Computed properties of ZnGaAlSO3 (P1)

This crystal was modelled from ZnGaAlS4 (I-4) by replacing 75% of the S by O in an ordered pattern.

HSE06: hybrid DFT (our DFT code), gave the structure
r2SCAN: meta-GGA DFT (our DFT code), relaxed for itself
SevenNet-0: machine-learned potential, relaxed for itself

Computing times, on virtual CPUs of a shared AMD EPYC server
Method | k-points | One run
HSE06 (our DFT code) | 5×5×5 | 2.9 min on 1 CPU
r2SCAN (our DFT code) | 7×7×7 | 2.5 min on 1 CPU
MS-PBEl (VASP) | 7×7×7 | not given
HISS (our DFT code) | 4×4×4 | 98 s on 1 CPU
SevenNet-0 | n/a | under 1 s on 1 CPU
One run is the wall time to compute the 7-atom cell from scratch, at fixed geometry with those k-points, plus any analysis of its bands, orbitals and charges, which differs between methods. Semilocal runs correct the energies, forces and stresses of HSE06 (our DFT code) and HISS (our DFT code) for a coarse k-mesh, and a single run's time leaves them out.

The formation energy's elemental references include the S8 molecule.

Property | HSE06 | r2SCAN | SevenNet-0
Band gap (eV) | 3.75 | 2.90 | n/a
Formation energy (eV/atom) | −1.878 | −1.973 | −1.767
Volume per atom (Å³) | 14.32 | 14.18 | 14.82
Bulk modulus (GPa) | n/a | n/a | 78
Harmonic-mean electron mass (m_e) | n/a | 0.306 | n/a
Shear modulus (GPa) | n/a | n/a | 33

In HSE06 the gap is indirect. The hybrid HISS in our DFT code disagrees on the bulk modulus, giving 100 GPa.

At 0 K, HSE06 finds no imaginary vibration at the zone centre. Its HSE06 energy of mixing from ZnGaAlS4 and ZnGaAlO4 in the I-4 structure is +26 meV/atom.

{"space_group": "P1 (No. 1)", "abc_angstrom": [4.614, 4.8, 5.342], "angles": [111.13, 111.4, 93.46], "sites": [["Al", "1a", 0.4894, 0.5243, 0.0197], ["O", "1a", 0.866, 0.7837, 0.2263], ["S", "1a", 0.6186, 0.1403, 0.7056], ["O", "1a", 0.3282, 0.4083, 0.2287], ["O", "1a", 0.2058, 0.6751, 0.8098], ["Zn", "1a", 0.0183, 0.9977, 0.0223], ["Ga", "1a", 0.2237, 0.7206, 0.4876]]}